Tetragonal BaLaRuO4 from first principles

This crystal was modelled from BaLaFeO4 (I4mm) by replacing Fe by Ru.

We optimised the atoms and lattice with plane-wave r2SCAN in our DFT code, keeping the symmetry. We then ran PBEsol+SOC (VASP) on the result. For comparison we relaxed it with the hybrid HSE06 (our DFT code) and PBEsol (our DFT code).

Computing times, on virtual CPUs of a shared AMD EPYC server
Method | k-points | One run
r2SCAN (our DFT code) | 10×10×10 | 2.2 min on 1 CPU
PBEsol (our DFT code) | 10×10×10 | 82 s on 1 CPU
PBEsol+SOC (VASP) | 10×10×10 | not given
MGGAC (VASP) | 10×10×10 | not given
r2SCAN (our DFT code, second run) | 10×10×10 | 86 s on 1 CPU
HSE06 (our DFT code) | 8×8×8 | 88 s on 8 CPUs
PBEsol+DMFT (w2dynamics) | 10×10×10 | not given
One run is the wall time to compute the 7-atom cell from scratch, at fixed geometry with those k-points, plus any analysis of its bands, orbitals and charges, which differs between methods. DMFT's k-points and times are for primitive cells, which can have fewer atoms, and one run covers its bands and all the iterations of its loop.

r2SCAN tends to overstate a metal's moments. HSE06 tends to make a metal's bands too wide and its moments too large, so a GGA is often nearer to measurement. The density of states is a broadened average over interpolated bands, and can be 20% or more from the value at the Fermi level itself. The spins were started parallel, and another order may lie lower. A review of the runs doubts the band gap and density of states from HSE06 (our DFT code), as the run may have ended in a false, metastable or unconverged electronic or spin state.

{"space_group": "I4mm (No. 107)", "abc_angstrom": [3.988, 3.988, 12.816], "angles": [90, 90, 90], "sites": [["O", "2a", 0, 0, 0.5316], ["O", "2a", 0, 0, 0.1962], ["O", "4b", 0, 0.5, 0.3418], ["Ru", "2a", 0, 0, 0.3575], ["Ba", "2a", 0, 0, 0.9992], ["La", "2a", 0, 0, 0.7152]]}

At 0 K, r2SCAN finds no imaginary vibration at the zone centre, though PBEsol finds it unstable against strain.

Formation energy (eV/atom): r2SCAN gives −2.531, HSE06 gives −2.382, PBEsol gives −2.358
Spin moment per atom (μB): r2SCAN gives 0.14, HSE06 gives 0.14, PBEsol gives 0.06, PBEsol+SOC gives 0.07
Volume per atom (Å³): r2SCAN gives 14.56, HSE06 gives 14.43, PBEsol gives 14.11
Density of states at E_F (states/eV per atom): r2SCAN gives 0.28, HSE06 gives 0.16, PBEsol gives 0.48, PBEsol+SOC gives 0.47
Highest phonon at Γ (cm⁻¹): r2SCAN gives 611, PBEsol gives 636

It has no band gap in r2SCAN, and the states at the Fermi level are mainly Ru d and O p. It has none in HSE06 either. Dynamical mean-field theory (PBEsol+DMFT in w2dynamics; U = 4.8 eV and J = 0.62 eV on Ru d; a static U of 8 eV on O p; no 4f states) describes the paramagnet at 600 K. Such results depend on U and J, and some true Mott insulators stay metals. The paramagnet is a Fermi liquid. It has a mass enhancement of 1.9 and no large unscreened d moment.